Computed properties of Sc4CP2 (Pbam)

The starting structure is a calculated one from the Alexandria database (agm005852295).

Structure relaxed by r2SCAN in our DFT code. Also run on that structure: the hybrid HSE06 (our DFT code). Relaxed separately: PBEsol (our DFT code).

Computing times, on virtual CPUs of a shared AMD EPYC server
Method | k-points | One run
r2SCAN (our DFT code) | 5×3×8 | 66 s on 1 CPU
r2SCAN (VASP) | 5×3×8 | not given
PBEsol (our DFT code) | 5×3×8 | 30 s on 1 CPU
r2SCAN (our DFT code, second run) | 5×3×8 | 42 s on 1 CPU
SCAN+rVV10 (VASP) | 5×3×8 | not given
HSE06 (our DFT code) | 5×3×8 | 2 min on 6 CPUs
HSEsol (our DFT code) | 5×3×8 | 2 min on 6 CPUs
One run is the wall time to compute the 14-atom cell from scratch, at fixed geometry with those k-points, plus any analysis of its bands, orbitals and charges, which differs between methods.

The formation energy's elemental references include diamond-cubic C and orthorhombic P. HSE06 tends to make a metal's bands too wide and its moments too large, so a GGA is often nearer to measurement. The density of states is a broadened average over interpolated bands, and can be 20% or more from the value at the Fermi level itself.

The crystal is orthorhombic (Pbam). Its primitive cell in fractional coordinates:
a, b, c = 6.497, 10.444, 3.693 Å; α, β, γ = 90°, 90°, 90°
C 0 0 0
C 0.5 0.5 0
P 0.0852 0.6805 0.5
P 0.9148 0.3195 0.5
P 0.5852 0.8195 0.5
P 0.4148 0.1805 0.5
Sc 0.1263 0.1962 0
Sc 0.8737 0.8038 0
Sc 0.6263 0.3038 0
Sc 0.3737 0.6962 0
Sc 0.2174 0.9472 0.5
Sc 0.7826 0.0528 0.5
Sc 0.7174 0.5528 0.5
Sc 0.2826 0.4472 0.5

Property | Method and value
Formation energy (eV/atom) | r2SCAN gives −1.260, PBEsol gives −1.135
Volume per atom (Å³) | r2SCAN gives 17.90, PBEsol gives 17.37
Bulk modulus (GPa) | PBEsol gives 109
Density of states within 0.4 eV of E_F (states/eV per atom) | r2SCAN gives 0.62, HSE06 gives 0.53, PBEsol gives 0.63
Shear modulus (GPa) | PBEsol gives 65
Debye temperature from elasticity (K) | PBEsol gives 554

It has no band gap in r2SCAN, and the states at the Fermi level are mainly Sc d. It has none in HSE06 or HSEsol either.

At 0 K, PBEsol finds no imaginary vibration at the zone centre.